Relaxed structures: HfPt3Se5Te3

In HfPt3Se5Te3, one Se atom in 15 (site 4 of 5) was replaced by As or Sb. All runs used one cell of 36 atoms, in which the atoms and the lattice relaxed.

HfPt3Se5Te3 (P3m1), relaxed in HSE06+D3(BJ):
{"group": "P3m1", "cell": {"a": 3.784, "c": 20.904}, "sites": [["Hf", "1a", 0, 0, 0.7489], ["Pt", "1a", 0, 0, 0.0178], ["Pt", "1a", 0, 0, 0.2556], ["Pt", "1a", 0, 0, 0.4799], ["Se", "1b", "1/3", "2/3", 0.0763], ["Se", "1b", "1/3", "2/3", 0.3165], ["Se", "1b", "1/3", "2/3", 0.5389], ["Se", "1c", "2/3", "1/3", 0.4212], ["Se", "1c", "2/3", "1/3", 0.9583], ["Te", "1b", "1/3", "2/3", 0.8354], ["Te", "1c", "2/3", "1/3", 0.1885], ["Te", "1c", "2/3", "1/3", 0.6626]]}

As substituting for Se (site 4 of 5) in HfPt3Se5Te3 (P3m1), 1 in 15, relaxed in r2SCAN+D3(BJ):
{"group": "P31m", "cell": {"a": 6.624, "c": 22.179}, "sites": [["As", "1a", 0, 0, 0.576], ["Hf", "3c", 0, 0.6671, 0.2527], ["Pt", "3c", 0, 0.6667, 0.9828], ["Pt", "3c", 0, 0.6668, 0.7405], ["Pt", "3c", 0, 0.6673, 0.523], ["Se", "1a", 0, 0, 0.0394], ["Se", "2b", "1/3", "2/3", 0.0394], ["Se", "2b", "1/3", "2/3", 0.5779], ["Se", "3c", 0, 0.323, 0.4662], ["Se", "3c", 0, 0.3299, 0.6818], ["Se", "3c", 0, 0.3332, 0.9268], ["Te", "1a", 0, 0, 0.3335], ["Te", "1a", 0, 0, 0.8046], ["Te", "2b", "1/3", "2/3", 0.3342], ["Te", "2b", "1/3", "2/3", 0.8044], ["Te", "3c", 0, 0.3337, 0.171]]}

As substituting for Se (site 4 of 5) in HfPt3Se5Te3 (P3m1), 1 in 15, relaxed in rVV10:
{"group": "P31m", "cell": {"a": 6.767, "c": 22.235}, "sites": [["As", "1a", 0, 0, 0.4255], ["Hf", "3c", 0, 0.3329, 0.7481], ["Pt", "3c", 0, 0.3323, 0.48], ["Pt", "3c", 0, 0.3331, 0.2577], ["Pt", "3c", 0, 0.3332, 0.0153], ["Se", "1a", 0, 0, 0.9576], ["Se", "2b", "1/3", "2/3", 0.4236], ["Se", "2b", "1/3", "2/3", 0.9576], ["Se", "3c", 0, 0.6668, 0.0726], ["Se", "3c", 0, 0.6696, 0.3177], ["Se", "3c", 0, 0.6767, 0.5377], ["Te", "1a", 0, 0, 0.1923], ["Te", "1a", 0, 0, 0.6668], ["Te", "2b", "1/3", "2/3", 0.1926], ["Te", "2b", "1/3", "2/3", 0.6661], ["Te", "3c", 0, 0.6663, 0.8303]]}

As substituting for Se (site 4 of 5) in HfPt3Se5Te3 (P3m1), 1 in 15, relaxed in HSE06+D3(BJ):
{"group": "P31m", "cell": {"a": 6.557, "c": 20.805}, "sites": [["As", "1a", 0, 0, 0.5786], ["Hf", "3c", 0, 0.3328, 0.2514], ["Pt", "3c", 0, 0.3332, 0.982], ["Pt", "3c", 0, 0.3333, 0.7433], ["Pt", "3c", 0, 0.3336, 0.5219], ["Se", "1a", 0, 0, 0.0416], ["Se", "2b", "1/3", "2/3", 0.0416], ["Se", "2b", "1/3", "2/3", 0.58], ["Se", "3c", 0, 0.6668, 0.9232], ["Se", "3c", 0, 0.6705, 0.6818], ["Se", "3c", 0, 0.6765, 0.4627], ["Te", "1a", 0, 0, 0.3373], ["Te", "1a", 0, 0, 0.8106], ["Te", "2b", "1/3", "2/3", 0.3382], ["Te", "2b", "1/3", "2/3", 0.8105], ["Te", "3c", 0, 0.6663, 0.1642]]}

Sb substituting for Se (site 4 of 5) in HfPt3Se5Te3 (P3m1), 1 in 15, relaxed in r2SCAN+D3(BJ):
{"group": "P31m", "cell": {"a": 6.65, "c": 22.167}, "sites": [["Hf", "3c", 0, 0.3328, 0.7486], ["Pt", "3c", 0, 0.3318, 0.2571], ["Pt", "3c", 0, 0.3332, 0.0172], ["Pt", "3c", 0, 0.339, 0.479], ["Sb", "1a", 0, 0, 0.4179], ["Se", "1a", 0, 0, 0.9608], ["Se", "2b", "1/3", "2/3", 0.4239], ["Se", "2b", "1/3", "2/3", 0.9609], ["Se", "3c", 0, 0.6671, 0.0729], ["Se", "3c", 0, 0.6703, 0.3157], ["Se", "3c", 0, 0.6821, 0.5358], ["Te", "1a", 0, 0, 0.1923], ["Te", "1a", 0, 0, 0.6682], ["Te", "2b", "1/3", "2/3", 0.1939], ["Te", "2b", "1/3", "2/3", 0.6673], ["Te", "3c", 0, 0.6662, 0.83]]}

Sb substituting for Se (site 4 of 5) in HfPt3Se5Te3 (P3m1), 1 in 15, relaxed in rVV10:
{"group": "P31m", "cell": {"a": 6.79, "c": 22.276}, "sites": [["Hf", "3c", 0, 0.333, 0.2508], ["Pt", "3c", 0, 0.3318, 0.7444], ["Pt", "3c", 0, 0.3331, 0.9851], ["Pt", "3c", 0, 0.3385, 0.5176], ["Sb", "1a", 0, 0, 0.5802], ["Se", "1a", 0, 0, 0.0425], ["Se", "2b", "1/3", "2/3", 0.0423], ["Se", "2b", "1/3", "2/3", 0.5742], ["Se", "3c", 0, 0.667, 0.9282], ["Se", "3c", 0, 0.6692, 0.6847], ["Se", "3c", 0, 0.6813, 0.46], ["Te", "1a", 0, 0, 0.3316], ["Te", "1a", 0, 0, 0.8104], ["Te", "2b", "1/3", "2/3", 0.3325], ["Te", "2b", "1/3", "2/3", 0.8088], ["Te", "3c", 0, 0.6663, 0.1691]]}

Sb substituting for Se (site 4 of 5) in HfPt3Se5Te3 (P3m1), 1 in 15, relaxed in HSE06+D3(BJ):
{"group": "P31m", "cell": {"a": 6.58, "c": 20.884}, "sites": [["Hf", "3c", 0, 0.3327, 0.7499], ["Pt", "3c", 0, 0.3318, 0.2544], ["Pt", "3c", 0, 0.3331, 0.0175], ["Pt", "3c", 0, 0.3401, 0.4806], ["Sb", "1a", 0, 0, 0.4166], ["Se", "1a", 0, 0, 0.9582], ["Se", "2b", "1/3", "2/3", 0.4221], ["Se", "2b", "1/3", "2/3", 0.9584], ["Se", "3c", 0, 0.667, 0.0757], ["Se", "3c", 0, 0.6693, 0.3156], ["Se", "3c", 0, 0.6815, 0.5397], ["Te", "1a", 0, 0, 0.1866], ["Te", "1a", 0, 0, 0.6648], ["Te", "2b", "1/3", "2/3", 0.1882], ["Te", "2b", "1/3", "2/3", 0.6636], ["Te", "3c", 0, 0.6663, 0.8365]]}
